Relaxed structures: Sc2Te3

In Sc2Te3, every Te atom was replaced by O, S or Se. Each began in the structure of Sc2Te3, and the atoms and the lattice relaxed within its symmetry.

Sc2Te3 (R-3), relaxed in PBEsol (our DFT code):
{"group": "R-3", "cell": {"a": 7.041, "c": 20.189}, "sites": [["Sc", "3a", 0, 0, 0], ["Sc", "3b", 0, 0, 0.5], ["Sc", "6c", 0, 0, 0.17], ["Te", "18f", 0.0014, 0.3367, 0.2511]]}

Sc2Te3 (R-3), relaxed in r2SCAN+D3(BJ) (our DFT code):
{"group": "R-3", "cell": {"a": 7.127, "c": 20.326}, "sites": [["Sc", "3a", 0, 0, 0], ["Sc", "3b", 0, 0, 0.5], ["Sc", "6c", 0, 0, 0.1718], ["Te", "18f", 0.001, 0.3391, 0.7499]]}

Sc2Te3 (R-3), relaxed in LDA (SIESTA):
{"group": "R-3", "cell": {"a": 6.971, "c": 20.003}, "sites": [["Sc", "3a", 0, 0, 0], ["Sc", "3b", 0, 0, 0.5], ["Sc", "6c", 0, 0, 0.1692], ["Te", "18f", 0.0015, 0.3311, 0.4147]]}

Sc2O3 (R-3), relaxed in r2SCAN (our DFT code):
{"group": "R-3", "cell": {"a": 5.385, "c": 14.691}, "sites": [["O", "18f", 0.0169, 0.71, 0.0942], ["Sc", "3a", 0, 0, 0], ["Sc", "3b", 0, 0, 0.5], ["Sc", "6c", 0, 0, 0.2002]]}

Sc2O3 (R-3), relaxed in r2SCAN+D3(BJ) (our DFT code):
{"group": "R-3", "cell": {"a": 5.372, "c": 14.609}, "sites": [["O", "18f", 0.0173, 0.7099, 0.094], ["Sc", "3a", 0, 0, 0], ["Sc", "3b", 0, 0, 0.5], ["Sc", "6c", 0, 0, 0.2008]]}

Sc2S3 (R-3), relaxed in r2SCAN (our DFT code):
{"group": "R-3", "cell": {"a": 6.424, "c": 18.255}, "sites": [["S", "18f", 0.0121, 0.6919, 0.0884], ["Sc", "3a", 0, 0, 0], ["Sc", "3b", 0, 0, 0.5], ["Sc", "6c", 0, 0, 0.1816]]}

Sc2S3 (R-3), relaxed in PBEsol (our DFT code):
{"group": "R-3", "cell": {"a": 6.348, "c": 18.099}, "sites": [["S", "18f", 0.0117, 0.6544, 0.7544], ["Sc", "3a", 0, 0, 0], ["Sc", "3b", 0, 0, 0.5], ["Sc", "6c", 0, 0, 0.1807]]}

Sc2S3 (R-3), relaxed in r2SCAN+D3(BJ) (our DFT code):
{"group": "R-3", "cell": {"a": 6.388, "c": 18.126}, "sites": [["S", "18f", 0.0116, 0.3569, 0.7543], ["Sc", "3a", 0, 0, 0], ["Sc", "3b", 0, 0, 0.5], ["Sc", "6c", 0, 0, 0.1814]]}

Sc2Se3 (R-3), relaxed in r2SCAN+D3(BJ) (our DFT code):
{"group": "R-3", "cell": {"a": 6.644, "c": 18.949}, "sites": [["Sc", "3a", 0, 0, 0], ["Sc", "3b", 0, 0, 0.5], ["Sc", "6c", 0, 0, 0.1774], ["Se", "18f", 0.0068, 0.3494, 0.7523]]}

Sc2Se3 (R-3), relaxed in LDA (SIESTA):
{"group": "R-3", "cell": {"a": 6.542, "c": 18.698}, "sites": [["Sc", "3a", 0, 0, 0], ["Sc", "3b", 0, 0, 0.5], ["Sc", "6c", 0, 0, 0.1766], ["Se", "18f", 0.0042, 0.6582, 0.7512]]}
